Relaxed structures from a DFT study of F on N's site in GaN (P63mc)

They can include metastable forms and reference structures, such as a clean host or a free molecule. Learned potentials proposed many of the starting structures, and made any amorphous part.

A periodic cell (FGa36N35, charge +2), relaxed in DD-RSH-CAM:
72
Lattice="9.5516 0 0 4.7758 8.2719 0 0 0 10.3689" pbc="T T T"
N 6.382 1.85 1.943
N 3.183 1.85 1.942
N 7.963 4.588 1.942
N 11.155 4.586 1.941
N 6.363 7.357 1.942
N 12.755 7.357 1.943
F 9.571 1.849 1.96
N 4.783 4.597 1.951
N 9.56 7.356 1.95
Ga 4.782 0.923 2.587
Ga 3.202 3.686 2.605
Ga 6.364 3.686 2.604
Ga 4.784 6.423 2.605
Ga 7.968 6.438 2.587
Ga 11.151 6.435 2.587
Ga 1.791 0.811 2.67
Ga 7.77 0.809 2.676
Ga 9.559 3.9 2.669
N 1.602 0.926 4.549
N 4.789 0.927 4.533
N 3.196 3.683 4.545
N 6.38 3.684 4.545
N 9.563 3.681 4.549
N 4.789 6.44 4.546
N 7.972 6.441 4.532
N 11.157 6.441 4.533
N 7.973 0.926 4.552
Ga 9.564 1.845 5.192
Ga 3.212 1.858 5.197
Ga 6.362 1.86 5.199
Ga 4.787 4.602 5.19
Ga 7.952 4.611 5.198
Ga 11.175 4.611 5.197
Ga 6.377 7.338 5.199
Ga 12.751 7.337 5.2
Ga 9.564 7.36 5.184
N 3.197 1.843 7.138
N 6.369 1.843 7.139
N 4.782 4.597 7.137
N 7.961 4.603 7.138
N 11.156 4.602 7.137
N 6.375 7.348 7.138
N 12.742 7.348 7.14
N 9.559 7.355 7.132
N 9.558 1.84 7.15
Ga 1.622 0.909 7.739
Ga 7.945 0.909 7.741
Ga 9.559 3.706 7.739
Ga 4.784 0.915 7.774
Ga 3.196 3.682 7.774
Ga 6.37 3.683 7.775
Ga 4.784 6.43 7.775
Ga 7.973 6.44 7.773
Ga 11.145 6.44 7.774
N 1.612 0.92 9.726
N 4.789 0.926 9.731
N 7.965 0.921 9.729
N 3.196 3.683 9.73
N 6.38 3.684 9.73
N 9.563 3.694 9.726
N 4.789 6.439 9.731
N 7.973 6.441 9.73
N 11.156 6.441 9.731
Ga 9.565 1.846 10.071
Ga 3.205 1.853 10.347
Ga 6.37 1.854 10.347
Ga 7.96 4.608 10.347
Ga 11.167 4.607 10.346
Ga 6.378 7.346 10.347
Ga 12.751 7.347 10.348
Ga 4.787 4.601 10.362
Ga 9.564 7.36 10.357

A periodic cell (FGa36N35, charge +1, net moment 1 μB), relaxed in DD-RSH-CAM:
72
Lattice="9.5516 0 0 4.7758 8.2719 0 0 0 10.3689" pbc="T T T"
Ga 6.378 1.847 0.002
Ga 4.784 4.6 0.005
Ga 9.56 7.359 -0.001
Ga 12.748 7.357 0.003
F 9.974 2.086 1.666
N 7.961 4.589 1.943
N 6.364 7.354 1.943
N 3.2 1.837 1.956
N 6.366 1.833 1.959
N 4.784 4.598 1.96
N 11.153 4.609 1.956
N 9.549 7.349 1.958
N 12.731 7.35 1.96
Ga 1.736 0.841 2.647
Ga 4.787 0.915 2.597
Ga 3.196 3.682 2.597
Ga 6.367 3.667 2.601
Ga 9.558 3.84 2.647
Ga 4.769 6.435 2.601
Ga 7.961 6.433 2.587
Ga 11.146 6.444 2.597
Ga 7.887 0.875 2.679
N 4.771 0.918 4.548
N 3.188 3.678 4.546
N 7.959 6.432 4.537
N 11.141 6.43 4.548
N 1.592 0.921 4.552
N 7.926 0.898 4.62
N 6.368 3.673 4.551
N 9.554 3.675 4.553
N 4.774 6.433 4.551
Ga 6.343 1.846 5.213
Ga 9.534 1.827 5.176
Ga 3.197 1.85 5.192
Ga 4.779 4.596 5.189
Ga 7.943 4.6 5.19
Ga 11.162 4.6 5.193
Ga 6.364 7.334 5.19
Ga 12.73 7.326 5.212
Ga 9.551 7.352 5.187
N 3.192 1.84 7.136
N 9.554 1.838 7.146
N 4.775 4.593 7.144
N 7.951 4.599 7.134
N 11.152 4.599 7.136
N 6.368 7.341 7.133
N 9.551 7.351 7.141
N 6.356 1.842 7.158
N 12.735 7.338 7.157
Ga 1.616 0.905 7.73
Ga 7.943 0.907 7.743
Ga 9.553 3.703 7.73
Ga 4.775 0.914 7.785
Ga 3.188 3.677 7.78
Ga 6.364 3.678 7.783
Ga 4.777 6.427 7.783
Ga 7.963 6.434 7.775
Ga 11.14 6.434 7.784
N 1.626 0.912 9.695
N 4.791 0.923 9.739
N 7.972 0.926 9.725
N 3.192 3.681 9.739
N 6.377 3.681 9.739
N 9.562 3.711 9.695
N 4.784 6.438 9.739
N 7.97 6.44 9.731
N 11.154 6.446 9.738
Ga 9.584 1.858 10.075
Ga 7.962 4.603 10.349
Ga 6.375 7.351 10.349
Ga 3.203 1.845 10.361
Ga 11.159 4.61 10.361

A periodic cell (FGa36N35), relaxed in DD-RSH-CAM:
72
Lattice="9.5516 0 0 4.7758 8.2719 0 0 0 10.3689" pbc="T T T"
Ga 3.18 1.861 0.003
Ga 6.356 1.865 0.007
Ga 4.763 4.625 0.033
Ga 7.95 4.607 0.049
Ga 6.369 7.378 0.046
Ga 9.543 7.366 0.031
Ga 12.723 7.386 0.049
Ga 11.13 4.608 0.05
F 9.593 0.934 1.365
N 3.157 1.856 1.965
N 6.356 1.863 1.967
N 4.751 4.615 1.983
N 7.954 4.597 1.989
N 11.099 4.589 1.994
N 6.399 7.342 2.008
N 9.539 7.367 1.983
N 12.692 7.378 2.011
Ga 4.764 0.927 2.604
Ga 3.151 3.702 2.614
Ga 6.356 3.708 2.612
Ga 7.971 6.416 2.627
Ga 11.117 6.428 2.623
Ga 4.761 6.461 2.61
Ga 1.628 0.912 2.654
Ga 7.931 0.973 2.659
Ga 9.514 3.538 2.669
N 1.578 0.933 4.591
N 4.762 0.936 4.556
N 7.943 0.935 4.606
N 3.171 3.702 4.568
N 6.353 3.702 4.569
N 4.763 6.45 4.566
N 7.957 6.453 4.58
N 11.126 6.455 4.577
N 9.538 3.724 4.654
Ga 3.184 1.869 5.197
Ga 6.341 1.869 5.202
Ga 9.536 1.876 5.211
Ga 4.763 4.617 5.21
Ga 7.941 4.624 5.223
Ga 11.134 4.626 5.219
Ga 6.357 7.35 5.2
Ga 9.542 7.372 5.218
Ga 12.721 7.357 5.201
N 3.188 1.866 7.14
N 6.332 1.866 7.147
N 6.355 7.347 7.147
N 9.539 1.845 7.185
N 4.758 4.617 7.169
N 7.931 4.616 7.178
N 11.139 4.619 7.174
N 12.718 7.348 7.151
N 9.537 7.368 7.174
Ga 1.618 0.912 7.729
Ga 7.907 0.915 7.732
Ga 4.76 0.934 7.801
Ga 3.17 3.698 7.806
Ga 6.346 3.697 7.807
Ga 9.537 3.716 7.76
Ga 7.945 6.448 7.814
Ga 11.131 6.449 7.818
Ga 4.76 6.454 7.812
N 1.64 0.918 9.666
N 7.904 0.927 9.675
N 9.542 3.691 9.739
N 4.77 0.935 9.755
N 3.174 3.701 9.76
N 6.354 3.703 9.76
N 7.954 6.444 9.766
N 11.138 6.447 9.772
N 4.768 6.47 9.77
Ga 9.55 1.817 10.034

A periodic cell (FGa36N35, charge +1, net moment 1 μB), relaxed in DD-RSH-CAM:
72
Lattice="9.5516 0 0 4.7758 8.2719 0 0 0 10.3689" pbc="T T T"
Ga 3.2 1.845 0.003
Ga 4.791 4.599 0.004
Ga 6.38 7.354 0.001
Ga 9.569 7.359 0.001
F 9.158 2.118 1.676
N 11.159 4.588 1.944
N 12.757 7.349 1.94
N 3.197 1.83 1.957
N 6.371 1.837 1.956
N 4.781 4.594 1.958
N 7.96 4.617 1.953
N 6.388 7.338 1.952
N 9.569 7.35 1.958
Ga 7.839 0.838 2.649
Ga 4.78 0.915 2.599
Ga 3.2 3.663 2.601
Ga 6.372 3.682 2.597
Ga 4.8 6.431 2.599
Ga 7.972 6.449 2.6
Ga 11.16 6.435 2.588
Ga 1.665 0.869 2.667
Ga 9.556 3.858 2.65
N 4.804 0.917 4.548
N 3.206 3.673 4.549
N 6.386 3.678 4.545
N 4.801 6.431 4.548
N 7.987 6.431 4.549
N 11.166 6.432 4.538
N 1.642 0.901 4.611
N 7.979 0.921 4.553
N 9.569 3.676 4.551
Ga 3.227 1.843 5.207
Ga 9.587 1.827 5.176
Ga 6.376 1.851 5.194
Ga 4.795 4.595 5.19
Ga 7.961 4.601 5.195
Ga 11.181 4.599 5.191
Ga 6.394 7.329 5.208
Ga 12.762 7.336 5.188
Ga 9.575 7.353 5.192
N 6.372 1.842 7.137
N 9.564 1.839 7.143
N 4.79 4.593 7.142
N 7.963 4.601 7.136
N 11.166 4.598 7.133
N 12.75 7.34 7.13
N 9.567 7.352 7.143
N 3.206 1.842 7.152
N 6.381 7.338 7.152
Ga 1.624 0.906 7.742
Ga 7.952 0.905 7.729
Ga 9.563 3.703 7.731
Ga 4.79 0.917 7.786
Ga 3.204 3.677 7.784
Ga 6.378 3.677 7.783
Ga 4.789 6.426 7.782
Ga 7.977 6.435 7.785
Ga 11.157 6.434 7.776
N 1.608 0.924 9.722
N 4.79 0.923 9.739
N 7.955 0.912 9.694
N 3.199 3.679 9.738
N 6.386 3.68 9.739
N 9.566 3.714 9.694
N 4.793 6.437 9.735
N 7.977 6.447 9.736
N 11.16 6.439 9.732
Ga 9.549 1.858 10.07
Ga 12.755 7.352 10.348
Ga 6.378 1.844 10.364
Ga 7.968 4.611 10.362
Ga 11.166 4.603 10.35

A periodic cell (FGa36N35, charge +1, net moment 1 μB), relaxed in HSE06:
72
Lattice="9.5516 0 0 4.7758 8.2719 0 0 0 10.3689" pbc="T T T"
Ga 4.776 4.592 0.004
Ga 7.957 4.592 0.003
Ga 11.148 4.592 0.003
Ga 9.554 7.351 0
F 9.561 1.361 1.684
N 3.179 1.841 1.942
N 6.367 1.842 1.942
N 4.772 4.584 1.957
N 7.955 4.596 1.953
N 11.136 4.593 1.955
N 6.377 7.329 1.956
N 12.725 7.335 1.957
N 9.55 7.352 1.956
Ga 4.774 0.915 2.588
Ga 3.174 3.682 2.6
Ga 6.37 3.682 2.601
Ga 4.774 6.417 2.598
Ga 7.972 6.418 2.599
Ga 11.13 6.419 2.599
Ga 1.748 0.82 2.658
Ga 7.806 0.828 2.658
Ga 9.545 3.74 2.67
N 4.777 0.926 4.537
N 3.183 3.682 4.547
N 6.369 3.682 4.548
N 4.777 6.433 4.545
N 7.962 6.442 4.547
N 11.146 6.442 4.547
N 1.59 0.918 4.557
N 7.962 0.919 4.559
N 9.552 3.715 4.614
Ga 3.197 1.854 5.191
Ga 6.356 1.855 5.192
Ga 9.552 1.861 5.179
Ga 4.776 4.596 5.189
Ga 7.941 4.614 5.209
Ga 11.162 4.614 5.208
Ga 6.365 7.335 5.195
Ga 12.741 7.336 5.196
Ga 9.554 7.358 5.189
N 3.187 1.837 7.132
N 6.356 1.838 7.133
N 9.548 1.829 7.144
N 4.771 4.59 7.141
N 6.365 7.336 7.137
N 9.548 7.348 7.139
N 12.731 7.336 7.137
N 7.946 4.596 7.154
N 11.148 4.596 7.152
Ga 1.611 0.898 7.732
Ga 7.933 0.899 7.732
Ga 9.547 3.691 7.743
Ga 4.772 0.911 7.775
Ga 3.184 3.674 7.782
Ga 6.359 3.674 7.782
Ga 4.772 6.423 7.781
Ga 7.96 6.431 7.784
Ga 11.137 6.43 7.785
N 1.618 0.898 9.697
N 4.778 0.916 9.729
N 7.939 0.901 9.698
N 3.184 3.675 9.736
N 6.369 3.676 9.736
N 9.553 3.676 9.723
N 4.778 6.432 9.737
N 7.967 6.428 9.736
N 11.142 6.428 9.737
Ga 9.555 1.813 10.067
Ga 3.191 1.841 10.35
Ga 6.364 1.841 10.35
Ga 6.374 7.337 10.364
Ga 12.734 7.339 10.364

A periodic cell (FGa36N35, charge +1, net moment 1 μB), relaxed in DD-RSH-CAM:
72
Lattice="9.5516 0 0 4.7758 8.2719 0 0 0 10.3689" pbc="T T T"
Ga 4.776 4.592 0.004
Ga 7.959 4.591 0.001
Ga 11.146 4.591 0.001
Ga 9.554 7.352 0.002
F 9.562 1.327 1.661
N 3.176 1.842 1.942
N 6.37 1.842 1.943
N 4.771 4.584 1.959
N 7.954 4.597 1.954
N 11.136 4.594 1.956
N 6.376 7.328 1.957
N 12.725 7.334 1.958
N 9.549 7.353 1.959
Ga 1.735 0.825 2.649
Ga 7.819 0.834 2.649
Ga 4.774 0.916 2.587
Ga 3.173 3.682 2.601
Ga 6.37 3.682 2.602
Ga 4.774 6.417 2.598
Ga 7.969 6.42 2.599
Ga 11.132 6.421 2.598
Ga 9.545 3.753 2.675
N 4.777 0.926 4.538
N 3.183 3.683 4.55
N 4.778 6.433 4.546
N 7.962 6.444 4.549
N 11.146 6.444 4.549
N 1.588 0.921 4.553
N 7.964 0.921 4.555
N 6.37 3.683 4.55
N 9.552 3.717 4.616
Ga 3.196 1.854 5.189
Ga 6.357 1.855 5.19
Ga 9.552 1.862 5.179
Ga 4.776 4.596 5.189
Ga 7.942 4.616 5.21
Ga 11.162 4.617 5.209
Ga 6.365 7.338 5.193
Ga 12.741 7.339 5.193
Ga 9.554 7.359 5.191
N 3.187 1.837 7.133
N 6.355 1.838 7.134
N 9.547 1.828 7.147
N 4.771 4.589 7.143
N 6.364 7.335 7.136
N 9.548 7.347 7.143
N 12.732 7.335 7.137
N 7.945 4.596 7.155
N 11.148 4.596 7.154
Ga 1.611 0.898 7.731
Ga 7.933 0.898 7.731
Ga 9.547 3.689 7.743
Ga 4.772 0.91 7.774
Ga 3.184 3.674 7.782
Ga 6.359 3.674 7.782
Ga 4.772 6.423 7.781
Ga 7.96 6.43 7.785
Ga 11.137 6.43 7.785
N 1.619 0.897 9.696
N 4.778 0.917 9.73
N 7.939 0.9 9.697
N 3.184 3.675 9.738
N 6.37 3.675 9.738
N 9.553 3.671 9.726
N 4.778 6.433 9.74
N 7.968 6.427 9.738
N 11.141 6.428 9.739
Ga 9.555 1.808 10.077
Ga 3.19 1.84 10.348
Ga 6.365 1.841 10.349
Ga 6.375 7.337 10.363
Ga 12.733 7.339 10.363

A periodic cell (FGa36N35, charge +1, atomic moments summing to 0.6 μB), relaxed in r2SCAN:
72
Lattice="9.5516 0 0 4.7758 8.2719 0 0 0 10.3689" pbc="T T T"
Ga 4.776 4.596 0.005
Ga 7.957 4.596 0.005
Ga 11.147 4.596 0.008
Ga 12.735 7.345 -0.001
Ga 9.554 7.353 0.001
F 9.574 1.299 1.656
N 3.175 1.842 1.942
N 6.369 1.844 1.942
N 4.768 4.584 1.956
N 7.951 4.594 1.95
N 11.131 4.588 1.957
N 6.379 7.32 1.955
N 12.724 7.333 1.958
N 9.55 7.353 1.956
Ga 4.774 0.916 2.588
Ga 3.17 3.682 2.602
Ga 6.367 3.683 2.601
Ga 4.773 6.416 2.598
Ga 7.974 6.412 2.598
Ga 11.128 6.415 2.598
Ga 1.749 0.814 2.657
Ga 7.813 0.832 2.658
Ga 9.538 3.712 2.664
N 4.777 0.928 4.537
N 3.182 3.685 4.547
N 6.371 3.687 4.548
N 4.778 6.436 4.544
N 7.962 6.446 4.545
N 11.148 6.447 4.546
N 1.588 0.924 4.553
N 7.966 0.924 4.56
N 9.552 3.719 4.614
Ga 3.198 1.858 5.192
Ga 6.357 1.859 5.194
Ga 9.553 1.865 5.184
Ga 4.776 4.599 5.19
Ga 7.943 4.619 5.209
Ga 11.161 4.619 5.208
Ga 6.365 7.339 5.194
Ga 12.743 7.341 5.195
Ga 9.555 7.36 5.189
N 3.187 1.835 7.132
N 6.354 1.837 7.134
N 9.547 1.826 7.15
N 4.77 4.588 7.141
N 6.365 7.333 7.134
N 9.548 7.346 7.139
N 12.731 7.333 7.135
N 7.944 4.595 7.155
N 11.148 4.595 7.153
Ga 1.612 0.895 7.734
Ga 7.931 0.896 7.735
Ga 9.546 3.69 7.745
Ga 4.771 0.908 7.777
Ga 3.183 3.673 7.784
Ga 6.357 3.674 7.784
Ga 4.771 6.421 7.782
Ga 7.96 6.43 7.785
Ga 11.136 6.429 7.787
N 1.62 0.9 9.696
N 4.779 0.92 9.73
N 7.939 0.905 9.699
N 3.183 3.679 9.736
N 6.369 3.68 9.735
N 9.552 3.681 9.725
N 4.778 6.436 9.737
N 7.966 6.431 9.735
N 11.144 6.432 9.738
Ga 9.556 1.816 10.066
Ga 3.192 1.845 10.35
Ga 6.365 1.847 10.351
Ga 6.374 7.34 10.367
